Relaxed structures: InGa3As4

In InGa3As4, every As atom was replaced by N or P. Each began in the structure of InGa3As4, and the atoms and the lattice relaxed within its symmetry.

InGa3P4 (I-42m), held on the lattice of InGa3As4, relaxed in r2SCAN (VASP):
{"group": "I-42m", "cell": {"a": 5.783, "c": 11.542}, "sites": [["Ga", "2b", 0, 0, 0.5], ["Ga", "4d", 0, 0.5, 0.25], ["In", "2a", 0, 0, 0], ["P", "8i", 0.2374, 0.2374, 0.6297]]}

InGa3P4 (I-42m), held on the lattice of InGa3As4, relaxed in PBEsol (Quantum ESPRESSO):
{"group": "I-42m", "cell": {"a": 5.771, "c": 11.522}, "sites": [["Ga", "2b", 0, 0, 0.5], ["Ga", "4d", 0, 0.5, 0.25], ["In", "2a", 0, 0, 0], ["P", "8i", 0.2377, 0.2377, 0.6297]]}
